Crystal record: TiCoIrAl (P4222)

TiCoIrAl was built from TiCoNiAl (F-43m) by rearranging the Al and Ti atoms into a pattern of space group P4222, then replacing Ni by Ir.

How was it computed?
Structure relaxed by r2SCAN in our DFT code. Also run on that structure: PBEsol+SOC (VASP). Relaxed separately: PBEsol (our DFT code).

Computing times, on virtual CPUs of a shared AMD EPYC server
Method | k-points | One run
r2SCAN (our DFT code) | 5×5×5 | 3 min on 1 CPU
PBEsol (our DFT code) | 5×5×5 | 86 s on 1 CPU
PBEsol+SOC (VASP) | 5×5×5 | not given
r2SCAN (our DFT code, second run) | 5×5×5 | 1.8 min on 1 CPU
PBEsol+DMFT (w2dynamics) | 6×6×6 | not given
One run is the wall time to compute the 16-atom cell from scratch, at fixed geometry with those k-points, plus any analysis of its bands, orbitals and charges, which differs between methods. DMFT's k-points and times are for primitive cells, which can have fewer atoms, and one run covers its bands and all the iterations of its loop.

r2SCAN tends to overstate a metal's moments. Bulk TiCoIrAl was computed with parallel spins. At its relaxed geometry under PBEsol, the lower of two antiparallel starts ends within 15 meV per magnetic atom, so the true order is left open. That test may not hold for r2SCAN, which finds much larger moments.

Where are the atoms?
The crystal is tetragonal (P4222). Its primitive cell in extended XYZ format, in Å:
16
Lattice="-5.9987 0 0 0 0 5.9987 0 6.0084 0" pbc="T T T"
Al -2.999 3.004 2.999
Al -2.999 0 0
Al 0 0 0
Al -2.999 3.004 0
Ti 0 0 2.999
Ti 0 3.004 0
Ti 0 3.004 2.999
Ti -2.999 0 2.999
Co -1.526 4.506 4.525
Co -1.526 1.502 1.473
Co -4.473 1.502 4.525
Co -4.473 4.506 1.473
Ir -4.518 1.502 1.519
Ir -4.518 4.506 4.48
Ir -1.481 4.506 1.519
Ir -1.481 1.502 4.48

What is known of its stability?
At 0 K, PBEsol finds no imaginary vibration at the zone centre.

What does the calculation predict?
Method | Formation energy (eV/atom) | Spin moment per atom (μB) | Volume per atom (Å³) | Bulk modulus (GPa)
r2SCAN | −0.831 | 0.25 | 13.51 | 200
PBEsol | −0.746 | 0.23 | 13.20 | 211
PBEsol+SOC | n/a | 0.24 | n/a | n/a

It has no band gap in r2SCAN. The hybrid HSE06 in our DFT code has no result, as its electronic state failed the program's own checks. Dynamical mean-field theory (PBEsol+DMFT in w2dynamics; U = 7.3 eV and J = 0.88 eV on Co d; U = 3.7 eV and J = 0.57 eV on Ti d) describes the paramagnet at 600 K. Such results depend on U and J. The paramagnet is a metal whose quasiparticles are damped, so its mass enhancement is rough. It has a mass enhancement of 2.0 and no large unscreened d moment.